Relaxed structures: Nb

In pure Nb, a fraction x of the Nb atoms was replaced by Ta. Every composition used one cell of 6 atoms, and the atoms and the lattice relaxed.

Nb (Fd-3m), relaxed in LDA (VASP):
{"group": "Fd-3m", "origin": 2, "cell": {"a": 7.589}, "sites": [["Nb", "8a", 0.125, 0.125, 0.125], ["Nb", "16d", 0, 0, 0.5]]}

Nb (Fd-3m), relaxed in OFR2 (VASP):
{"group": "Fd-3m", "origin": 2, "cell": {"a": 7.615}, "sites": [["Nb", "8a", 0.125, 0.125, 0.125], ["Nb", "16d", 0, 0, 0.5]]}

Nb (Fd-3m), relaxed in r2SCAN+SOC (our DFT code):
{"group": "Fd-3m", "origin": 2, "cell": {"a": 7.663}, "sites": [["Nb", "8a", 0.125, 0.125, 0.125], ["Nb", "16d", 0, 0, 0.5]]}

Nb (Fd-3m), relaxed in optB88-vdW (CP2K):
{"group": "Fd-3m", "origin": 2, "cell": {"a": 7.708}, "sites": [["Nb", "8a", 0.125, 0.125, 0.125], ["Nb", "16d", 0, 0, 0.5]]}

TaNb5 (F-43m), relaxed in PBEsol (Quantum ESPRESSO):
{"group": "F-43m", "cell": {"a": 7.58}, "sites": [["Nb", "4b", 0, 0, 0.5], ["Nb", "16e", 0.125, 0.125, 0.875], ["Ta", "4c", 0.25, 0.25, 0.25]]}

TaNb5 (F-43m), relaxed in OFR2 (VASP):
{"group": "F-43m", "cell": {"a": 7.6}, "sites": [["Nb", "4b", 0, 0, 0.5], ["Nb", "16e", 0.125, 0.125, 0.875], ["Ta", "4c", 0.25, 0.25, 0.25]]}

TaNb5 (F-43m), relaxed in r2SCAN+SOC (our DFT code):
{"group": "F-43m", "cell": {"a": 7.645}, "sites": [["Nb", "4b", 0, 0, 0.5], ["Nb", "16e", 0.125, 0.125, 0.875], ["Ta", "4c", 0.25, 0.25, 0.25]]}

TaNb5 (F-43m), relaxed in HSE06 (our DFT code):
{"group": "F-43m", "cell": {"a": 7.62}, "sites": [["Nb", "4b", 0, 0, 0.5], ["Nb", "16e", 0.125, 0.125, 0.875], ["Ta", "4c", 0.25, 0.25, 0.25]]}

TaNb5 (F-43m), relaxed in HISS (our DFT code):
{"group": "F-43m", "cell": {"a": 7.612}, "sites": [["Nb", "4b", 0, 0, 0.5], ["Nb", "16e", 0.1249, 0.1249, 0.8751], ["Ta", "4c", 0.25, 0.25, 0.25]]}

TaNb5 (F-43m), relaxed in optB88-vdW (CP2K):
{"group": "F-43m", "cell": {"a": 7.69}, "sites": [["Nb", "4b", 0, 0, 0.5], ["Nb", "16e", 0.125, 0.125, 0.875], ["Ta", "4c", 0.25, 0.25, 0.25]]}

TaNb (R-3m), relaxed in r2SCAN (our DFT code):
{"group": "R-3m", "cell": {"a": 5.342, "c": 13.492}, "sites": [["Nb", "9e", 0, 0.5, 0], ["Ta", "3b", 0, 0, 0.5], ["Ta", "6c", 0, 0, 0.1256]]}

TaNb (R-3m), relaxed in PBEsol (Quantum ESPRESSO):
{"group": "R-3m", "cell": {"a": 5.308, "c": 13.351}, "sites": [["Nb", "9e", 0, 0.5, 0], ["Ta", "3b", 0, 0, 0.5], ["Ta", "6c", 0, 0, 0.1255]]}

TaNb (R-3m), relaxed in LDA (VASP):
{"group": "R-3m", "cell": {"a": 5.311, "c": 13.257}, "sites": [["Nb", "9e", 0, 0.5, 0], ["Ta", "3b", 0, 0, 0.5], ["Ta", "6c", 0, 0, 0.1255]]}

TaNb (R-3m), relaxed in OFR2 (VASP):
{"group": "R-3m", "cell": {"a": 5.319, "c": 13.397}, "sites": [["Nb", "9d", 0, 0.5, 0.5], ["Ta", "3a", 0, 0, 0], ["Ta", "6c", 0, 0, 0.3745]]}

TaNb (R-3m), relaxed in r2SCAN+SOC (our DFT code):
{"group": "R-3m", "cell": {"a": 5.337, "c": 13.504}, "sites": [["Nb", "9d", 0, 0.5, 0.5], ["Ta", "3a", 0, 0, 0], ["Ta", "6c", 0, 0, 0.3744]]}

TaNb (R-3m), relaxed in HSE06 (our DFT code):
{"group": "R-3m", "cell": {"a": 5.319, "c": 13.526}, "sites": [["Nb", "9d", 0, 0.5, 0.5], ["Ta", "3a", 0, 0, 0], ["Ta", "6c", 0, 0, 0.3746]]}

TaNb (R-3m), relaxed in HISS (our DFT code):
{"group": "R-3m", "cell": {"a": 5.307, "c": 13.537}, "sites": [["Nb", "9d", 0, 0.5, 0.5], ["Ta", "3a", 0, 0, 0], ["Ta", "6c", 0, 0, 0.3744]]}

TaNb (R-3m), relaxed in optB88-vdW (CP2K):
{"group": "R-3m", "cell": {"a": 5.377, "c": 13.52}, "sites": [["Nb", "9e", 0, 0.5, 0], ["Ta", "3b", 0, 0, 0.5], ["Ta", "6c", 0, 0, 0.1256]]}

Ta5Nb (R-3m), relaxed in PBEsol (Quantum ESPRESSO):
{"group": "R-3m", "cell": {"a": 5.405, "c": 12.933}, "sites": [["Nb", "3b", 0, 0, 0.5], ["Ta", "6c", 0, 0, 0.1246], ["Ta", "9e", 0, 0.5, 0]]}

Ta5Nb (R-3m), relaxed in OFR2 (VASP):
{"group": "R-3m", "cell": {"a": 5.42, "c": 12.957}, "sites": [["Nb", "3b", 0, 0, 0.5], ["Ta", "6c", 0, 0, 0.1246], ["Ta", "9e", 0, 0.5, 0]]}

Ta5Nb (R-3m), relaxed in r2SCAN+SOC (our DFT code):
{"group": "R-3m", "cell": {"a": 5.448, "c": 12.972}, "sites": [["Nb", "3b", 0, 0, 0.5], ["Ta", "6c", 0, 0, 0.1246], ["Ta", "9e", 0, 0.5, 0]]}

Ta5Nb (R-3m), relaxed in HSE06 (our DFT code):
{"group": "R-3m", "cell": {"a": 5.462, "c": 12.9}, "sites": [["Nb", "3b", 0, 0, 0.5], ["Ta", "6c", 0, 0, 0.1246], ["Ta", "9e", 0, 0.5, 0]]}

Ta5Nb (R-3m), relaxed in HISS (our DFT code):
{"group": "R-3m", "cell": {"a": 5.467, "c": 12.822}, "sites": [["Nb", "3b", 0, 0, 0.5], ["Ta", "6c", 0, 0, 0.1248], ["Ta", "9e", 0, 0.5, 0]]}

Ta5Nb (R-3m), relaxed in optB88-vdW (CP2K):
{"group": "R-3m", "cell": {"a": 5.466, "c": 13.073}, "sites": [["Nb", "3b", 0, 0, 0.5], ["Ta", "6c", 0, 0, 0.1245], ["Ta", "9e", 0, 0.5, 0]]}

Ta (Fd-3m), relaxed in OFR2 (VASP):
{"group": "Fd-3m", "origin": 2, "cell": {"a": 7.608}, "sites": [["Ta", "8a", 0.125, 0.125, 0.125], ["Ta", "16d", 0, 0, 0.5]]}

Ta (Fd-3m), relaxed in r2SCAN+SOC (our DFT code):
{"group": "Fd-3m", "origin": 2, "cell": {"a": 7.633}, "sites": [["Ta", "8a", 0.125, 0.125, 0.125], ["Ta", "16d", 0, 0, 0.5]]}

Ta (Fd-3m), relaxed in HISS (our DFT code):
{"group": "Fd-3m", "origin": 2, "cell": {"a": 7.625}, "sites": [["Ta", "8a", 0.125, 0.125, 0.125], ["Ta", "16d", 0, 0, 0.5]]}

Ta (Fd-3m), relaxed in optB88-vdW (CP2K):
{"group": "Fd-3m", "origin": 2, "cell": {"a": 7.668}, "sites": [["Ta", "8a", 0.125, 0.125, 0.125], ["Ta", "16d", 0, 0, 0.5]]}
